Crystal record: BaAl2SnO6 (R3)

BaAl2SnO6 was built from PbAl2SnO6 (R3; itself made from BiFeO3 by substitution) by replacing Pb by Ba.

How was it computed?
GPAW relaxed the cell in PBE, with GPAW's PBE PAW data sets, plane waves to 800 eV, Gaussian smearing of 0.02 eV. That geometry also served for the hybrid PBE0@PBE (GPAW). A copy was also relaxed with the machine-learned potential MACE-MPA-0.

Computing times, on virtual CPUs of a shared server
Method | k-points | One run
PBE (GPAW) | 6×6×6 | 4.9 min on 2 CPUs
SCAN (VASP) | 6×6×6 | not given
PBE0@PBE (GPAW) | 3×3×3 | 1.8 min on 2 CPUs
MACE-MPA-0 | n/a | under 1 s on 1 CPU
One run is the wall time to compute the 10-atom cell from scratch, at fixed geometry with those k-points, plus any analysis of its bands, orbitals and charges, which differs between methods.

Where are the atoms?
The crystal is trigonal (R3). Its primitive cell in JSON:
{"lattice_angstrom": [[2.6892, 1.5526, 4.6744], [-2.6892, 1.5526, 4.6744], [0.0, -3.1052, 4.6744]], "species": ["O", "O", "O", "O", "O", "O", "Al", "Al", "Sn", "Ba"], "fractional": [[0.0795, 0.8309, 0.4699], [0.8309, 0.4699, 0.0795], [0.4699, 0.0795, 0.8309], [0.4902, 0.9377, 0.4278], [0.9377, 0.4278, 0.4902], [0.4278, 0.4902, 0.9377], [0.2182, 0.2182, 0.2182], [0.7182, 0.7182, 0.7182], [0.5096, 0.5096, 0.5096], [0.9719, 0.9719, 0.9719]]}

What is known of its stability?
At 0 K, MACE-MPA-0 finds no imaginary vibration in a supercell of 80 atoms.

What does the calculation predict?
Method | Band gap (eV) | Formation energy (eV/atom) | Volume per atom (Å³) | Bulk modulus (GPa)
PBE | 1.80 | −2.363 | 11.71 | n/a
PBE0@PBE | 4.04 | n/a | n/a | n/a
MACE-MPA-0 | n/a | −2.536 | 11.80 | 141

In PBE the gap is nearly direct; the valence edge is mainly O p; the conduction edge is mainly Sn s, O p and O s.